Relaxed structures: NbMoPt2

Biaxial strain was applied to NbMoPt2 in the (001) plane. Positive strain is tensile. Indices refer to the conventional cell of the ordered crystal (Pm). The atoms and the rest of the lattice relaxed, so that the only stress is the imposed one.

NbMoPt2 (Pm), relaxed in r2SCAN (VASP):
{"group": "Pm", "cell": {"a": 5.64, "b": 4.555, "c": 5.659, "beta": 119.69}, "sites": [["Mo", "1a", 0.1599, 0, 0.3432], ["Mo", "1b", 0.3323, 0.5, 0.6552], ["Nb", "1a", 0.163, 0, 0.8254], ["Nb", "1a", 0.6661, 0, 0.3352], ["Pt", "1a", 0.67, 0, 0.8384], ["Pt", "1b", 0.3327, 0.5, 0.1639], ["Pt", "1b", 0.838, 0.5, 0.6701], ["Pt", "1b", 0.8385, 0.5, 0.1688]]}

NbMoPt2 (Pm), relaxed in PBEsol (VASP):
{"group": "Pm", "cell": {"a": 5.604, "b": 4.523, "c": 5.62, "beta": 119.78}, "sites": [["Mo", "1a", 0.1609, 0, 0.3419], ["Mo", "1b", 0.3323, 0.5, 0.6568], ["Nb", "1a", 0.1627, 0, 0.8268], ["Nb", "1a", 0.6666, 0, 0.3345], ["Pt", "1a", 0.6686, 0, 0.8373], ["Pt", "1b", 0.3333, 0.5, 0.1649], ["Pt", "1b", 0.8375, 0.5, 0.6702], ["Pt", "1b", 0.8386, 0.5, 0.1679]]}

NbMoPt2 (Pm), -2% biaxial strain in the (001) plane, relaxed in r2SCAN (VASP):
{"group": "Pm", "cell": {"a": 5.531, "b": 4.464, "c": 5.654, "beta": 115.86}, "sites": [["Mo", "1a", 0.8227, 0, 0.6571], ["Mo", "1b", 0.6686, 0.5, 0.3631], ["Nb", "1a", 0.3384, 0, 0.6503], ["Nb", "1a", 0.3433, 0, 0.1645], ["Pt", "1a", 0.8332, 0, 0.1624], ["Pt", "1b", 0.1532, 0.5, 0.32], ["Pt", "1b", 0.1655, 0.5, 0.8305], ["Pt", "1b", 0.6753, 0.5, 0.8517]]}

NbMoPt2 (Pm), -2% biaxial strain in the (001) plane, relaxed in PBEsol (VASP):
{"group": "Pm", "cell": {"a": 5.493, "b": 4.432, "c": 5.66, "beta": 118.0}, "sites": [["Mo", "1a", 0.8211, 0, 0.6566], ["Mo", "1b", 0.6738, 0.5, 0.352], ["Nb", "1a", 0.333, 0, 0.6582], ["Nb", "1a", 0.3385, 0, 0.1688], ["Pt", "1a", 0.8314, 0, 0.1607], ["Pt", "1b", 0.1621, 0.5, 0.3275], ["Pt", "1b", 0.1686, 0.5, 0.8367], ["Pt", "1b", 0.6716, 0.5, 0.8393]]}

NbMoPt2 (Pm), -1% biaxial strain in the (001) plane, relaxed in r2SCAN (VASP):
{"group": "Pm", "cell": {"a": 5.583, "b": 4.509, "c": 5.698, "beta": 119.25}, "sites": [["Mo", "1a", 0.8173, 0, 0.6561], ["Mo", "1b", 0.6777, 0.5, 0.348], ["Nb", "1a", 0.3304, 0, 0.6619], ["Nb", "1a", 0.3386, 0, 0.1731], ["Pt", "1a", 0.8315, 0, 0.1603], ["Pt", "1b", 0.1667, 0.5, 0.3294], ["Pt", "1b", 0.169, 0.5, 0.8379], ["Pt", "1b", 0.669, 0.5, 0.833]]}

NbMoPt2 (Pm), -1% biaxial strain in the (001) plane, relaxed in PBEsol (VASP):
{"group": "Pm", "cell": {"a": 5.548, "b": 4.477, "c": 5.651, "beta": 119.25}, "sites": [["Mo", "1a", 0.8195, 0, 0.6572], ["Mo", "1b", 0.6757, 0.5, 0.3464], ["Nb", "1a", 0.3318, 0, 0.6627], ["Nb", "1a", 0.3368, 0, 0.1717], ["Pt", "1a", 0.8311, 0, 0.1614], ["Pt", "1b", 0.166, 0.5, 0.3294], ["Pt", "1b", 0.1689, 0.5, 0.8366], ["Pt", "1b", 0.6705, 0.5, 0.8341]]}

NbMoPt2 (Pm), +1% biaxial strain in the (001) plane, relaxed in r2SCAN (VASP):
{"group": "Pm", "cell": {"a": 5.623, "b": 4.6, "c": 5.653, "beta": 119.32}, "sites": [["Mo", "1a", 0.8164, 0, 0.1589], ["Mo", "1b", 0.6762, 0.5, 0.3341], ["Nb", "1a", 0.3316, 0, 0.6644], ["Nb", "1a", 0.3369, 0, 0.1611], ["Pt", "1a", 0.8317, 0, 0.6688], ["Pt", "1b", 0.1681, 0.5, 0.3339], ["Pt", "1b", 0.1686, 0.5, 0.8385], ["Pt", "1b", 0.6707, 0.5, 0.8408]]}

NbMoPt2 (Pm), +1% biaxial strain in the (001) plane, relaxed in PBEsol (VASP):
{"group": "Pm", "cell": {"a": 5.587, "b": 4.568, "c": 5.613, "beta": 119.28}, "sites": [["Mo", "1a", 0.8186, 0, 0.1598], ["Mo", "1b", 0.6753, 0.5, 0.3347], ["Nb", "1a", 0.3324, 0, 0.6646], ["Nb", "1a", 0.3353, 0, 0.1608], ["Pt", "1a", 0.8314, 0, 0.6677], ["Pt", "1b", 0.1677, 0.5, 0.334], ["Pt", "1b", 0.1682, 0.5, 0.8381], ["Pt", "1b", 0.6714, 0.5, 0.8407]]}

NbMoPt2 (Pm), +2% biaxial strain in the (001) plane, relaxed in r2SCAN (VASP):
{"group": "Pm", "cell": {"a": 5.594, "b": 4.646, "c": 5.634, "beta": 118.36}, "sites": [["Mo", "1a", 0.8161, 0, 0.1579], ["Mo", "1b", 0.6756, 0.5, 0.3362], ["Nb", "1a", 0.332, 0, 0.6627], ["Nb", "1a", 0.3364, 0, 0.1594], ["Pt", "1a", 0.8318, 0, 0.6679], ["Pt", "1b", 0.1672, 0.5, 0.3345], ["Pt", "1b", 0.1691, 0.5, 0.8389], ["Pt", "1b", 0.6721, 0.5, 0.8431]]}

NbMoPt2 (Pm), +2% biaxial strain in the (001) plane, relaxed in PBEsol (VASP):
{"group": "Pm", "cell": {"a": 5.556, "b": 4.613, "c": 5.594, "beta": 118.31}, "sites": [["Mo", "1a", 0.8183, 0, 0.1589], ["Mo", "1b", 0.6746, 0.5, 0.3371], ["Nb", "1a", 0.3333, 0, 0.663], ["Nb", "1a", 0.3344, 0, 0.1589], ["Pt", "1a", 0.8316, 0, 0.6664], ["Pt", "1b", 0.1667, 0.5, 0.3345], ["Pt", "1b", 0.1687, 0.5, 0.8386], ["Pt", "1b", 0.6727, 0.5, 0.8431]]}

NbMoPt2 (Pm), +2% biaxial strain in the (001) plane, other dimensions held, relaxed in r2SCAN (VASP):
{"group": "Pm", "cell": {"a": 5.686, "b": 4.646, "c": 5.704, "beta": 119.33}, "sites": [["Mo", "1a", 0.8148, 0, 0.1584], ["Mo", "1b", 0.677, 0.5, 0.3336], ["Nb", "1a", 0.3319, 0, 0.6647], ["Nb", "1a", 0.3375, 0, 0.1608], ["Pt", "1a", 0.8316, 0, 0.6693], ["Pt", "1b", 0.168, 0.5, 0.3335], ["Pt", "1b", 0.1687, 0.5, 0.8387], ["Pt", "1b", 0.6707, 0.5, 0.8415]]}

NbMoPt2 (Pm), +2% biaxial strain in the (001) plane, other dimensions held, relaxed in PBEsol (VASP):
{"group": "Pm", "cell": {"a": 5.648, "b": 4.613, "c": 5.659, "beta": 119.26}, "sites": [["Mo", "1a", 0.8172, 0, 0.1595], ["Mo", "1b", 0.6755, 0.5, 0.3339], ["Nb", "1a", 0.3333, 0, 0.6652], ["Nb", "1a", 0.3354, 0, 0.1604], ["Pt", "1a", 0.8315, 0, 0.6678], ["Pt", "1b", 0.1674, 0.5, 0.3339], ["Pt", "1b", 0.1683, 0.5, 0.8384], ["Pt", "1b", 0.6716, 0.5, 0.8414]]}
